Crystal record: Bi2Sb4O8S (P-1)

This crystal was built from Bi6O8S (R-3) by replacing 66.7% of the Bi by Sb in an ordered pattern.

Method
Our DFT code relaxed the cell in PBEsol, with our DFT code's soft PAW datasets, plane waves to 420 eV, Gaussian smearing of 0.02 eV. That geometry also served for the hybrid HSE06 (VASP). A copy was also relaxed with the machine-learned potential SevenNet-0.

Computing times, on virtual CPUs of a shared AMD EPYC server
Method | k-points | One run
PBEsol (our DFT code) | 5×5×5 | 1.8 min on 1 CPU
r2SCAN (our DFT code) | 5×5×5 | 94 s on 1 CPU
DD-r2SCANH (our DFT code) | 3×3×3 | 91 s on 2 CPUs
HSE06 (VASP) | 3×3×3 | not given
SevenNet-0 | n/a | under 1 s on 1 CPU
One run is the wall time to compute the 15-atom cell from scratch, at fixed geometry with those k-points, plus any analysis of its bands, orbitals and charges, which differs between methods. One run of DD-r2SCANH (our DFT code) leaves out the run for its permittivity.

Spin-orbit coupling is left out of the properties listed below, though the crystal holds Bi and Sb. The formation energy's elemental references include the S8 molecule.

Structure
The crystal is triclinic, P-1 (No. 2), with a = 6.659 Å, b = 6.810 Å, c = 7.713 Å, α = 63.9°, β = 64.6°, γ = 60.9°. Its sites are O 2i (0.592, 0.571, 0.248), 2i (0.846, 0.125, 0.400), 2i (0.386, 0.168, 0.593), 2i (0.127, 0.621, 0.409); S 1a (0, 0, 0); Sb 2i (0.108, 0.422, 0.708), 2i (0.571, 0.259, 0.289); Bi 2i (0.247, 0.904, 0.279).

Properties
Property | Method and value
Band gap (eV) | PBEsol gives 1.53, HSE06 gives 2.38
Formation energy (eV/atom) | PBEsol gives −1.168, SevenNet-0 gives −1.209
Volume per atom (Å³) | PBEsol gives 17.60, SevenNet-0 gives 20.24
Mean static permittivity | PBEsol gives 36.8
Bulk modulus (GPa) | PBEsol gives 24, SevenNet-0 gives 17
Harmonic-mean electron mass (m_e) | PBEsol gives 0.555

In PBEsol the gap is indirect; the valence edge is mainly O p, S p and Sb s.

Stability
At 0 K, PBEsol finds no imaginary vibration at the zone centre, though SevenNet-0 finds a vibration that is very soft or unstable.